Relaxed structures from a DFT study of interstitial Cu in WO3 (P21/c)

They can include metastable forms and reference structures, such as a clean host or a free molecule. Learned potentials proposed many of the starting structures, and made any amorphous part.

A periodic cell (CuO120W40, charge +2, atomic moments summing to 1 μB), relaxed in r2SCAN:
161
Lattice="5.0934 -10.3897 7.7434 -10.3788 -5.1948 -7.7494 5.4774 -10.3897 -7.7316" pbc="T T T"
W -3.656 -14.387 -13.828
O -3.709 -14.592 -11.672
O -1.024 -16.558 -11.58
O -6.294 -11.358 -11.582
O -2.582 -18 -9.977
W -3.741 -14.176 -9.966
O 0.017 -18.382 -9.904
W 1.525 -14.178 -9.905
O -5.27 -13.18 -9.919
O 0.006 -13.188 -9.901
O -2.588 -12.78 -9.941
O -2.232 -20.592 -9.459
O -2.246 -15.394 -9.454
O -7.529 -10.196 -9.487
W -1.057 -21.973 -9.403
W -1.082 -16.788 -9.411
O -4.837 -15.774 -9.425
O 0.439 -15.783 -9.436
W -6.348 -11.584 -9.421
W -1.078 -11.573 -9.396
O -4.833 -10.569 -9.429
O -2.224 -10.165 -9.448
O 1.517 -19.143 -7.778
O 1.496 -13.974 -7.779
O -3.768 -13.948 -7.794
O -3.76 -8.755 -7.783
O -1.145 -22.373 -7.692
O -1.157 -17.185 -7.7
O -6.435 -11.981 -7.713
O -1.145 -11.988 -7.691
O 4.135 -11.994 -7.679
O -6.454 -6.825 -7.696
O -0.095 -20.54 -6.067
W 1.379 -19.487 -6.067
O 5.173 -15.38 -6.074
W 1.44 -14.379 -6.064
W -3.841 -14.313 -6.084
O -5.381 -10.169 -6.078
O 5.194 -10.168 -6.055
W -3.856 -9.185 -6.079
W 1.411 -9.133 -6.075
O -7.987 -5.4 -6.058
O 2.581 -20.952 -5.997
O -2.705 -15.759 -6.036
O 2.589 -15.771 -6.033
O -0.098 -15.356 -6.036
O -2.692 -10.575 -6.033
O 2.592 -10.543 -6.011
O -0.097 -10.16 -6.047
O 0.379 -23.145 -5.581
O -2.319 -18.371 -5.557
O 0.351 -17.938 -5.586
O -2.328 -13.166 -5.557
O -4.941 -12.761 -5.594
O 0.356 -12.774 -5.551
O 5.62 -12.769 -5.582
O 2.966 -7.965 -5.552
O -4.93 -7.569 -5.585
O 0.369 -7.516 -5.621
O 2.975 -23.574 -5.543
W -1.155 -22.175 -5.543
O 2.958 -18.366 -5.537
W 4.12 -16.977 -5.506
W -1.215 -16.926 -5.536
O 2.942 -13.162 -5.533
W -6.484 -11.758 -5.549
W -1.153 -11.762 -5.524
W 4.087 -11.758 -5.531
O -7.628 -8.012 -5.535
O -2.314 -7.991 -5.5
W -6.49 -6.629 -5.544
W -1.228 -6.565 -5.535
O 1.393 -19.761 -3.907
O 1.423 -14.653 -3.877
O -3.91 -14.592 -3.927
O 6.647 -14.628 -3.933
O -3.914 -9.409 -3.927
O 1.374 -9.38 -3.916
O -3.891 -4.176 -3.926
O 4.063 -21.749 -3.825
O -1.216 -16.555 -3.823
O 4.051 -16.529 -3.799
O -6.503 -11.36 -3.839
O -1.205 -11.375 -3.812
O 4.082 -11.355 -3.812
O -1.178 -6.127 -3.837
W 1.343 -19.362 -2.198
W 6.69 -19.419 -2.203
O -0.191 -18.381 -2.17
O 5.108 -18.396 -2.167
O -2.791 -18.001 -2.228
O 7.787 -17.99 -2.19
O 2.475 -17.915 -2.177
W -3.935 -14.177 -2.218
W 1.362 -14.204 -2.182
W 6.637 -14.198 -2.233
O -5.468 -13.19 -2.176
O 5.109 -13.205 -2.186
O -2.765 -12.803 -2.2
O 2.504 -12.79 -2.213
W -3.936 -8.987 -2.223
W 1.34 -8.977 -2.208
O -0.186 -7.988 -2.162
O -2.773 -7.599 -2.216
O 2.507 -7.598 -2.191
W 1.346 -3.813 -2.241
O -0.199 -2.807 -2.169
O -2.802 -2.401 -2.163
O -0.152 -13.211 -2.124
O 5.543 -20.982 -1.683
O 8.156 -20.594 -1.711
W 4.08 -16.87 -1.658
W -1.261 -16.786 -1.655
O -5.029 -15.792 -1.698
O -2.426 -15.402 -1.706
W -1.254 -11.583 -1.654
W 4.028 -11.576 -1.713
O -5.019 -10.586 -1.682
O 0.266 -10.592 -1.675
O -2.423 -10.202 -1.698
O 2.864 -10.2 -1.677
W -1.264 -6.393 -1.653
O 0.254 -5.389 -1.676
O -2.44 -5.005 -1.706
O 0.279 -15.804 -1.64
O 5.558 -15.797 -1.646
O 2.974 -15.281 -1.458
O -3.962 -13.968 -0.059
O 6.653 -13.92 -0.058
O 1.307 -3.57 -0.062
O 6.598 -19.165 -0.049
O 3.955 -17.269 0.045
O 1.434 -13.943 0.021
O 3.975 -12.117 -0.004
O 1.313 -8.762 -0.044
O -1.337 -11.994 0.055
O -1.341 -6.807 0.051
Cu 3.395 -14.298 0.284
O 4.875 -15.234 1.448
W 6.545 -14.352 1.636
W 1.205 -3.985 1.64
O 2.354 -15.798 1.749
O 7.643 -15.77 1.705
O -0.327 -15.355 1.653
O 2.414 -10.596 1.672
O -0.264 -10.187 1.679
O 5.002 -10.163 1.663
W 1.254 -9.191 1.657
O 2.384 -5.379 1.689
W 1.111 -14.325 1.807
O 2.894 -13.256 2.043
O 0.172 -12.759 2.16
O 5.501 -12.722 2.16
W -1.467 -11.706 2.191
W 3.977 -11.724 2.185
O 2.764 -7.982 2.186
O 0.159 -7.586 2.197
O 6.409 -14.609 3.786
O 1.212 -9.423 3.818
O 3.839 -11.405 3.898
W 3.86 -11.622 6.087

A periodic cell (CuO48W16, charge +2, atomic moments summing to 1 μB), relaxed in r2SCAN:
65
Lattice="0 -10.3897 0 10.5708 0 0.0118 5.0934 -5.1948 7.7434" pbc="T T T"
O 1.27 -8.625 0.048
O 3.967 -1.597 0.046
O 9.193 -6.816 0.068
O 9.263 -1.63 0.065
O 2.293 -5.531 1.461
W 6.496 -4.001 1.648
O 2.399 -10.596 1.693
O 7.669 -10.556 1.718
O 5.003 -10.178 1.713
O 10.289 -10.191 1.718
W 1.235 -9.213 1.747
W 6.435 -9.08 1.669
O 7.653 -5.382 1.703
O 4.956 -4.954 1.695
O 10.273 -4.978 1.699
W 1.124 -3.845 1.683
O 5.413 -7.531 2.126
W 3.924 -11.811 2.215
W 9.053 -11.704 2.179
O 2.784 -8.004 2.23
O 8.024 -7.984 2.21
O 10.72 -7.564 2.235
W 9.188 -6.592 2.245
W 3.83 -6.531 2.211
O 2.802 -2.858 2.167
O 8.055 -2.799 2.162
O 5.478 -2.366 2.167
O 10.716 -2.363 2.168
O 6.478 -9.416 3.846
O 11.855 -4.266 3.813
O 3.881 -11.398 3.925
O 9.104 -11.393 3.929
O 11.775 -9.395 3.85
O 3.849 -6.137 3.915
O 9.109 -6.143 3.941
O 6.526 -4.146 3.857
O 10.195 -13.253 5.544
O 7.562 -7.554 5.545
W 11.923 -3.949 5.544
O 4.843 -13.25 5.597
O 12.848 -12.778 5.573
W 6.612 -9.079 5.558
W 11.715 -8.932 5.561
O 4.897 -8.081 5.622
O 10.17 -8.001 5.573
O 12.864 -7.546 5.566
W 6.377 -3.816 5.563
O 7.453 -12.672 5.751
W 9.323 -11.742 5.947
O 10.713 -10.633 6.035
O 8.02 -10.166 6.021
O 10.635 -5.395 6.041
O 13.292 -5.023 6.038
W 14.37 -11.583 6.113
O 13.292 -10.149 6.051
W 14.532 -6.578 6.082
W 9.096 -6.347 6.09
O 5.38 -5.429 6.064
O 7.939 -4.945 6.101
O 5.458 -10.719 6.214
Cu 6.986 -11.699 7.506
O 11.661 -13.98 7.692
O 9.025 -12.017 7.723
O 11.66 -8.787 7.679
O 6.373 -8.734 7.702

A periodic cell (CuO120W40, charge +2, atomic moments summing to 1 μB), relaxed in r2SCAN:
161
Lattice="5.0934 -10.3897 7.7434 -10.3788 -5.1948 -7.7494 5.4774 -10.3897 -7.7316" pbc="T T T"
W -3.622 -14.386 -13.81
O -0.994 -16.584 -11.552
O -3.671 -14.61 -11.646
O -6.268 -11.377 -11.563
O 0.011 -18.419 -9.899
O -2.588 -17.986 -9.932
W -3.688 -14.156 -9.948
W 1.591 -14.224 -9.938
O -5.245 -13.214 -9.907
O 0.06 -13.211 -9.892
O -2.55 -12.771 -9.949
O -2.195 -20.609 -9.48
O -7.487 -10.211 -9.454
W -0.996 -22.072 -9.411
W -1.046 -16.788 -9.393
O -4.753 -15.816 -9.418
O 0.484 -15.815 -9.42
O -2.188 -15.382 -9.433
W -6.322 -11.599 -9.412
W -1.007 -11.604 -9.382
O -4.797 -10.613 -9.415
O -2.184 -10.208 -9.423
O 1.534 -19.189 -7.786
O -3.729 -13.965 -7.795
O 1.538 -13.99 -7.792
O -3.746 -8.802 -7.774
O -1.129 -22.417 -7.7
O -1.121 -17.203 -7.686
O -6.413 -12.03 -7.708
O -1.102 -12.02 -7.68
O 4.184 -12.005 -7.693
O -6.415 -6.838 -7.698
O -0.066 -20.588 -6.061
W 1.45 -19.594 -6.076
W -3.824 -14.39 -6.091
W 1.431 -14.352 -6.082
O -5.347 -10.218 -6.058
O -0.055 -10.201 -6.06
W -3.833 -9.201 -6.067
W 1.466 -9.201 -6.087
O -5.341 -5.014 -6.066
O 2.624 -20.973 -6.024
O -2.659 -15.775 -6.038
O 2.615 -15.777 -6.012
O -0.052 -15.383 -6.038
O 5.227 -15.39 -6.05
O -2.652 -10.591 -6.006
O 2.638 -10.587 -6.037
O 5.237 -10.199 -6.029
O -7.934 -5.391 -6.038
O 0.372 -23.183 -5.576
O 0.385 -17.985 -5.57
O 3.004 -13.192 -5.587
O -4.893 -12.793 -5.576
O 0.399 -12.784 -5.571
O 5.671 -12.794 -5.565
W -6.428 -11.816 -5.551
W 4.153 -11.803 -5.559
O -7.591 -8.007 -5.552
O -4.911 -7.607 -5.573
O 0.386 -7.605 -5.573
O 2.972 -23.564 -5.508
W -1.152 -22.187 -5.524
O -2.317 -18.375 -5.547
O 2.985 -18.383 -5.538
W -1.149 -17 -5.526
W 4.073 -16.948 -5.525
O -2.293 -13.177 -5.525
W -1.151 -11.776 -5.502
O -2.309 -7.996 -5.549
O 2.971 -7.991 -5.529
W -6.441 -6.61 -5.525
W -1.138 -6.618 -5.533
O 1.419 -19.813 -3.906
O -3.87 -14.617 -3.922
O 1.466 -14.558 -3.88
O 6.71 -14.624 -3.908
O 1.387 -9.462 -3.903
O -3.885 -9.427 -3.909
O -3.878 -4.242 -3.928
O 4.114 -21.739 -3.795
O -1.175 -16.584 -3.817
O 4.079 -16.557 -3.814
O -6.483 -11.416 -3.842
O -1.126 -11.376 -3.786
O 4.074 -11.421 -3.809
O -1.18 -6.209 -3.825
W 1.398 -19.414 -2.197
W 6.649 -19.394 -2.224
O -0.142 -18.408 -2.152
O 5.133 -18.395 -2.195
O -2.756 -18.009 -2.188
O 2.53 -17.996 -2.181
O 7.809 -18.003 -2.192
W 1.307 -14.261 -2.167
W 6.752 -14.268 -2.194
W -3.877 -14.242 -2.21
O -0.211 -13.257 -2.153
O -5.443 -13.233 -2.16
O 5.115 -13.226 -2.173
O -2.77 -12.803 -2.186
W -3.933 -9.001 -2.203
W 1.43 -9.03 -2.205
O -2.767 -7.627 -2.188
O 2.521 -7.605 -2.233
W 1.35 -3.832 -2.215
O -0.154 -2.813 -2.195
O -2.74 -2.432 -2.204
O -0.162 -8.07 -2.127
O 2.387 -12.712 -1.988
W 4.185 -11.655 -1.782
O 5.599 -20.992 -1.659
O 8.181 -20.597 -1.692
W -1.255 -16.863 -1.664
W 4.039 -16.788 -1.651
O -4.986 -15.818 -1.71
O 0.29 -15.812 -1.654
O 5.556 -15.794 -1.676
O -2.382 -15.413 -1.71
O 2.88 -15.38 -1.658
O -4.997 -10.631 -1.682
O -2.361 -10.212 -1.698
O 2.934 -10.191 -1.721
W -1.212 -6.461 -1.667
O 0.294 -5.428 -1.691
O -2.394 -5.049 -1.727
W -1.251 -11.622 -1.632
O 0.4 -10.728 -1.476
Cu 1.9 -11.715 -0.258
O 6.629 -19.177 -0.049
O 3.982 -17.221 0.049
O -3.936 -13.992 -0.046
O 6.619 -13.982 -0.048
O 1.312 -13.842 0.025
O 3.934 -12.038 -0.005
O 1.334 -8.713 -0.043
O 1.344 -3.601 -0.049
O -1.348 -12.056 0.064
O -1.307 -6.82 0.05
O 2.315 -10.72 1.44
O 2.427 -15.786 1.674
O 7.714 -15.776 1.7
O 5.024 -15.389 1.683
W 1.266 -14.41 1.731
W 6.543 -14.396 1.66
O -0.263 -10.188 1.651
O 5.015 -10.176 1.653
W 1.211 -9.107 1.66
O 2.422 -5.43 1.702
W 1.276 -4.021 1.654
O 2.797 -13.197 2.22
O 0.183 -12.78 2.208
O 5.45 -12.772 2.156
W -1.342 -11.784 2.237
W 3.935 -11.779 2.19
O 2.822 -8.075 2.175
O 0.183 -7.588 2.167
O 6.502 -14.612 3.82
O 1.246 -9.453 3.8
O 3.862 -11.321 3.882
W 3.853 -11.597 6.069

A periodic cell (CuO48W16, charge +3), relaxed in r2SCAN:
65
Lattice="0 -10.3897 0 10.5708 0 0.0118 5.0934 -5.1948 7.7434" pbc="T T T"
O 1.456 -8.841 0.034
Cu 0.002 -7.795 0.002
O 3.926 -6.768 0.051
O 3.974 -1.627 0.085
O 9.234 -1.569 0.063
O 2.417 -10.698 1.727
O 4.997 -10.198 1.686
W 6.485 -9.158 1.682
O 7.669 -5.419 1.723
O 5.028 -4.962 1.685
O 10.274 -4.986 1.682
W 1.187 -3.965 1.673
W 6.518 -3.983 1.651
O 7.706 -10.571 1.78
O 10.339 -10.189 1.753
O 10.735 -7.542 1.813
O 2.406 -5.391 1.756
W 1.333 -9.328 1.894
O 5.457 -7.56 2.111
O 10.779 -2.371 2.135
W 9.159 -11.792 2.213
O 8.074 -7.989 2.234
W 3.868 -6.572 2.212
W 9.103 -6.529 2.225
O 8.1 -2.863 2.196
O 2.872 -2.849 2.196
O 5.571 -2.356 2.163
W 4 -1.477 2.155
O 2.787 -8.036 2.257
O 6.452 -9.358 3.841
O 11.736 -9.365 3.842
O 6.427 -4.178 3.829
O 11.743 -4.202 3.843
O 3.938 -11.417 3.92
O 9.205 -11.418 3.924
O 3.914 -6.187 3.92
O 9.249 -6.214 3.932
O 7.59 -12.788 5.532
O 12.876 -12.743 5.502
W 6.48 -8.964 5.547
W 6.57 -3.868 5.537
W 11.772 -3.796 5.547
O 10.202 -13.217 5.647
W 11.671 -8.92 5.607
O 4.88 -8.015 5.625
O 10.098 -8.038 5.596
O 7.565 -7.524 5.563
O 12.794 -7.542 5.571
O 4.933 -13.24 5.947
W 14.342 -11.455 5.866
O 5.332 -10.59 6.016
O 7.959 -10.198 5.991
O 13.254 -10.087 6.032
O 8.004 -4.974 6.035
O 13.26 -4.991 6.017
W 9.158 -11.596 6.083
O 10.669 -10.584 6.073
W 9.156 -6.415 6.111
W 14.458 -6.398 6.094
O 5.392 -5.404 6.074
O 10.642 -5.429 6.082
O 11.733 -14.005 7.712
O 14.211 -11.946 7.726
O 6.43 -8.812 7.702
O 11.693 -8.771 7.676

A periodic cell (CuO48W16, charge +3), relaxed in HSE06:
65
Lattice="0 -10.3897 0 10.5708 0 0.0118 5.0934 -5.1948 7.7434" pbc="T T T"
O 1.414 -3.666 0.042
Cu 0.002 -2.601 0.003
O 3.92 -1.513 0.042
O 3.968 -6.76 0.085
O 9.227 -6.698 0.057
W 6.519 -9.18 1.646
O 5.067 -10.19 1.71
O 10.314 -10.225 1.714
W 1.192 -9.174 1.672
O 5.031 -5.033 1.724
W 6.494 -3.975 1.686
O 2.443 -10.55 1.804
O 7.714 -10.571 1.77
O 2.455 -5.456 1.782
O 7.737 -5.344 1.826
O 10.372 -5.023 1.792
O 10.703 -2.384 1.801
W 1.329 -4.129 1.897
O 5.543 -7.582 2.121
O 10.75 -7.595 2.086
O 5.428 -2.397 2.067
W 3.873 -11.775 2.213
W 9.102 -11.73 2.234
O 2.845 -8.009 2.156
O 8.071 -8.025 2.159
W 4 -6.678 2.158
W 9.157 -6.605 2.213
O 2.755 -2.807 2.223
O 8.047 -2.762 2.199
O 6.421 -9.322 3.832
O 11.726 -9.338 3.848
O 6.442 -4.102 3.846
O 11.725 -4.1 3.84
O 9.255 -11.46 3.93
O 3.929 -11.438 3.915
O 3.949 -6.294 3.923
O 9.214 -6.284 3.917
W 6.571 -9.057 5.528
W 11.767 -8.984 5.548
O 12.909 -7.584 5.538
W 6.48 -3.761 5.548
W 11.671 -14.109 5.604
O 10.127 -13.203 5.64
O 7.594 -12.751 5.601
O 12.821 -12.772 5.611
O 7.617 -7.626 5.567
O 4.908 -13.18 5.672
O 10.231 -7.99 5.689
W 14.344 -6.266 5.864
O 7.927 -5.035 5.945
O 5.353 -10.556 6.042
O 7.96 -10.211 5.99
O 13.223 -10.221 5.967
O 4.966 -8.009 5.96
O 5.299 -5.367 5.975
O 10.636 -5.36 6.034
O 13.217 -4.939 5.979
W 9.155 -11.607 6.116
W 14.452 -11.579 6.093
O 10.604 -10.592 6.056
W 9.148 -6.389 6.079
O 6.435 -14.071 7.706
O 11.701 -14.027 7.677
O 11.738 -8.869 7.721
O 14.254 -6.732 7.718

A periodic cell (CuO48W16, charge +2, net moment 1 μB), relaxed in HSE06:
65
Lattice="0 -10.3897 0 10.5708 0 0.0118 5.0934 -5.1948 7.7434" pbc="T T T"
O 1.454 -8.675 0.045
O 3.691 -6.792 0.021
O 9.19 -6.712 0.03
O 3.941 -1.556 0.061
O 9.174 -1.58 0.093
Cu 1.709 -6.83 0.554
O 5.041 -5.025 1.641
O 5.05 -10.215 1.699
O 10.331 -10.19 1.681
W 6.502 -9.164 1.678
O 2.375 -5.433 1.717
O 10.323 -4.963 1.702
W 6.538 -4.029 1.663
W 1.176 -3.875 1.681
O 2.432 -10.6 1.776
O 7.725 -10.554 1.807
W 1.26 -9.278 1.788
O 7.748 -5.379 1.81
O 10.867 -7.453 1.936
O 5.484 -7.557 2.093
O 5.508 -2.425 2.097
O 10.749 -2.341 2.098
W 3.98 -11.847 2.192
W 9.117 -11.78 2.216
O 8.116 -8.001 2.161
W 9.205 -6.595 2.2
O 2.813 -2.826 2.166
O 8.063 -2.814 2.245
O 2.844 -7.988 2.3
W 3.954 -6.572 2.28
O 6.419 -9.321 3.821
O 11.665 -9.305 3.804
O 6.393 -4.224 3.835
O 11.733 -4.152 3.832
O 3.957 -11.462 3.887
O 9.226 -11.414 3.922
O 9.266 -6.308 3.91
O 3.988 -6.152 3.957
O 7.608 -12.847 5.497
W 6.431 -8.976 5.526
W 6.46 -3.824 5.525
W 11.733 -3.807 5.539
O 12.911 -12.847 5.572
W 11.761 -8.975 5.559
O 7.62 -7.643 5.574
O 12.9 -7.63 5.557
O 4.943 -13.186 5.673
O 10.216 -13.175 5.668
O 4.915 -7.964 5.651
O 10.224 -8.014 5.705
O 7.896 -10.263 5.925
O 13.177 -10.267 5.897
W 9.121 -11.59 6.033
O 10.587 -5.373 6.044
O 7.902 -5.078 5.972
O 13.188 -5.071 6
W 14.41 -11.615 6.061
O 5.317 -10.569 6.065
O 10.577 -10.58 6.11
W 9.131 -6.416 6.093
W 14.428 -6.381 6.142
O 5.316 -5.345 6.176
O 11.724 -14.041 7.719
O 11.796 -8.873 7.706
O 6.434 -8.822 7.708

A periodic cell (CuO48W16, charge +1), relaxed in HSE06:
65
Lattice="0 -10.3897 0 10.5708 0 0.0118 5.0934 -5.1948 7.7434" pbc="T T T"
O 3.992 -6.797 0.028
O 9.235 -6.781 0.018
O 3.951 -1.627 0.024
O 9.219 -1.623 0.052
W 1.247 -9.195 1.633
W 6.521 -9.16 1.649
O 10.376 -5.015 1.64
W 6.531 -3.968 1.628
W 1.247 -3.938 1.631
O 2.468 -10.52 1.696
O 7.756 -10.497 1.725
O 5.056 -10.202 1.663
O 10.35 -10.221 1.681
O 2.482 -5.312 1.725
O 7.762 -5.309 1.7
O 5.069 -5.018 1.679
O 2.774 -7.952 2.125
O 10.751 -7.59 2.119
O 10.707 -2.412 2.119
W 3.932 -11.776 2.196
W 9.182 -11.772 2.203
O 8.056 -7.929 2.18
O 5.503 -7.549 2.234
W 3.879 -6.555 2.189
W 9.25 -6.576 2.165
O 2.746 -2.734 2.178
O 8.005 -2.739 2.199
O 5.44 -2.414 2.166
O 6.468 -9.455 3.821
O 11.753 -9.368 3.799
Cu 6.636 -6.477 3.797
O 11.765 -4.202 3.82
O 3.896 -11.369 3.889
O 9.196 -11.405 3.902
O 3.869 -6.212 3.899
O 9.203 -6.158 3.869
O 6.48 -4.357 3.871
O 7.564 -7.576 5.408
O 4.946 -13.157 5.54
O 7.62 -12.834 5.533
O 12.926 -12.85 5.54
W 6.547 -9.113 5.525
W 11.696 -8.984 5.499
W 11.843 -3.892 5.527
O 10.242 -13.199 5.616
O 4.947 -7.997 5.609
O 10.176 -7.993 5.557
O 12.885 -7.648 5.562
W 6.431 -3.785 5.561
O 10.59 -10.563 6.027
O 5.29 -10.548 6.037
O 7.927 -10.256 5.974
O 13.162 -10.258 5.998
O 10.577 -5.371 6.048
O 13.176 -5.104 5.988
W 9.219 -11.717 6.055
W 14.376 -11.578 6.061
W 14.466 -6.524 6.088
W 9.116 -6.396 6.077
O 5.271 -5.367 6.068
O 7.9 -5.06 6.051
O 6.401 -14.001 7.665
O 11.702 -13.979 7.698
O 6.473 -8.778 7.674
O 11.68 -8.788 7.678

A periodic cell (CuO48W16, charge +3), relaxed in DD-RSH-CAM:
65
Lattice="0 -10.3897 0 10.5708 0 0.0118 5.0934 -5.1948 7.7434" pbc="T T T"
Cu 0.002 -2.601 0.003
O 3.921 -1.442 0.032
O 3.96 -6.679 0.083
O 9.232 -6.618 0.05
O 1.368 -3.706 0.06
W 6.529 -9.191 1.643
W 1.2 -9.18 1.674
W 6.499 -3.979 1.687
O 7.779 -10.516 1.818
O 10.374 -10.279 1.762
O 5.125 -10.238 1.751
O 2.508 -5.389 1.844
O 5.083 -5.075 1.78
O 10.426 -5.069 1.848
O 10.654 -2.436 1.78
O 2.497 -10.495 1.857
O 7.786 -5.295 1.875
W 1.333 -4.117 1.908
O 10.706 -7.638 2.032
O 5.388 -2.436 2.02
O 2.8 -7.954 2.095
O 8.027 -7.971 2.101
O 5.493 -7.631 2.056
O 8.009 -2.713 2.142
W 3.877 -11.776 2.209
W 9.106 -11.73 2.237
W 3.996 -6.678 2.154
W 9.158 -6.606 2.209
O 2.717 -2.752 2.166
O 6.429 -9.252 3.833
O 11.716 -4.01 3.845
O 3.939 -11.509 3.907
O 9.248 -11.531 3.929
O 11.716 -9.267 3.856
O 3.959 -6.384 3.918
O 9.212 -6.358 3.91
O 6.443 -4.027 3.854
W 6.567 -9.057 5.525
W 11.675 -14.109 5.608
W 11.762 -8.981 5.552
O 7.656 -7.675 5.624
O 12.947 -7.638 5.595
W 6.48 -3.758 5.553
O 10.176 -13.155 5.705
O 4.952 -13.138 5.725
O 7.637 -12.805 5.659
O 12.865 -12.827 5.672
O 10.271 -7.951 5.736
O 7.897 -10.266 5.942
O 13.17 -10.276 5.913
W 14.34 -6.279 5.853
O 5.245 -5.322 5.919
O 7.88 -5.084 5.894
O 13.165 -5.006 5.917
O 5.294 -10.502 5.995
O 10.547 -10.545 6.015
O 5.015 -7.958 5.982
O 10.583 -5.318 5.979
W 9.144 -11.597 6.119
W 14.444 -11.573 6.09
W 9.142 -6.385 6.077
O 6.429 -14.151 7.713
O 11.71 -14.109 7.678
O 11.737 -8.939 7.731
O 14.301 -6.692 7.701

A periodic cell (CuO48W16, charge +2, net moment 1 μB), relaxed in DD-RSH-CAM:
65
Lattice="0 -10.3897 0 10.5708 0 0.0118 5.0934 -5.1948 7.7434" pbc="T T T"
O 3.678 -6.741 0.005
O 9.197 -6.638 0.023
O 1.465 -8.702 0.073
O 3.941 -1.484 0.054
O 9.162 -1.514 0.085
Cu 1.704 -6.824 0.562
O 10.376 -10.22 1.715
W 6.508 -9.166 1.679
O 2.391 -5.419 1.745
O 5.075 -5.055 1.678
O 10.356 -4.988 1.745
W 6.546 -4.031 1.663
W 1.181 -3.882 1.681
O 2.469 -10.561 1.828
O 5.097 -10.251 1.75
W 1.27 -9.276 1.797
O 7.769 -10.508 1.863
O 10.841 -7.47 1.904
O 7.783 -5.335 1.868
O 5.448 -7.591 2.044
O 5.468 -2.46 2.041
O 10.711 -2.375 2.041
O 8.089 -7.958 2.105
O 2.785 -2.793 2.115
W 3.978 -11.851 2.184
W 9.12 -11.775 2.209
W 9.209 -6.595 2.199
O 8.025 -2.765 2.192
O 2.818 -7.95 2.257
W 3.959 -6.567 2.272
O 6.415 -9.247 3.827
O 11.658 -9.24 3.813
O 6.376 -4.159 3.845
O 11.729 -4.082 3.839
O 3.966 -11.54 3.878
O 9.235 -11.484 3.913
O 9.265 -6.373 3.903
O 3.998 -6.209 3.945
O 7.65 -12.902 5.539
W 6.437 -8.976 5.53
W 6.458 -3.827 5.531
W 11.736 -3.808 5.544
O 12.955 -12.904 5.628
W 11.76 -8.979 5.562
O 7.667 -7.699 5.63
O 12.948 -7.69 5.605
O 4.991 -13.142 5.728
O 10.265 -13.133 5.713
O 4.967 -7.919 5.701
O 13.126 -10.324 5.841
O 10.277 -7.966 5.753
O 7.843 -10.322 5.87
O 7.85 -5.131 5.928
O 13.139 -5.128 5.942
W 9.115 -11.592 6.029
O 5.263 -10.523 6.012
O 10.532 -5.329 5.997
W 14.402 -11.612 6.06
O 10.519 -10.533 6.076
W 9.122 -6.412 6.092
W 14.42 -6.379 6.139
O 5.262 -5.301 6.145
O 11.723 -14.115 7.728
O 6.432 -8.894 7.716
O 11.806 -8.942 7.716

A periodic cell (CuO48W16, charge +1), relaxed in DD-RSH-CAM:
65
Lattice="0 -10.3897 0 10.5708 0 0.0118 5.0934 -5.1948 7.7434" pbc="T T T"
O 3.995 -6.742 0.014
O 9.22 -6.713 0.019
O 3.953 -1.555 0.019
O 9.236 -1.551 0.034
W 1.248 -9.197 1.638
W 6.53 -3.965 1.634
W 1.248 -3.943 1.638
O 10.397 -10.262 1.723
O 5.106 -10.244 1.703
W 6.526 -9.166 1.651
O 5.114 -5.054 1.72
O 10.417 -5.055 1.691
O 2.511 -10.467 1.751
O 7.802 -10.451 1.783
O 2.522 -5.263 1.769
O 7.786 -5.266 1.763
O 2.722 -7.896 2.082
O 7.998 -7.871 2.149
O 5.445 -7.598 2.148
O 10.691 -7.634 2.08
O 2.703 -2.684 2.131
O 7.97 -2.691 2.136
O 10.665 -2.451 2.072
O 5.392 -2.447 2.119
W 3.925 -11.774 2.196
W 9.181 -11.773 2.196
W 3.878 -6.558 2.172
W 9.238 -6.572 2.164
O 6.463 -9.376 3.834
O 11.748 -9.3 3.808
Cu 6.623 -6.471 3.797
O 11.762 -4.144 3.827
O 9.204 -11.477 3.893
O 3.902 -11.433 3.887
O 3.908 -6.276 3.878
O 9.184 -6.218 3.864
O 6.469 -4.249 3.866
W 6.557 -9.125 5.538
W 11.706 -8.979 5.505
O 7.618 -7.643 5.492
W 11.852 -3.906 5.53
O 4.988 -13.117 5.602
O 7.66 -12.877 5.582
O 12.968 -12.905 5.592
O 4.997 -7.952 5.646
O 10.229 -7.944 5.603
O 12.933 -7.698 5.606
W 6.437 -3.776 5.561
O 10.287 -13.165 5.664
O 7.88 -10.314 5.928
O 13.116 -10.308 5.948
O 13.139 -5.158 5.923
O 5.238 -10.509 6.005
O 10.543 -10.522 5.983
O 5.239 -5.333 6.004
O 10.531 -5.331 6.009
O 7.854 -5.11 5.989
W 9.23 -11.722 6.051
W 14.367 -11.578 6.064
W 14.48 -6.524 6.076
W 9.111 -6.396 6.075
O 6.4 -14.066 7.676
O 11.716 -14.059 7.703
O 6.462 -8.849 7.685
O 11.679 -8.849 7.687
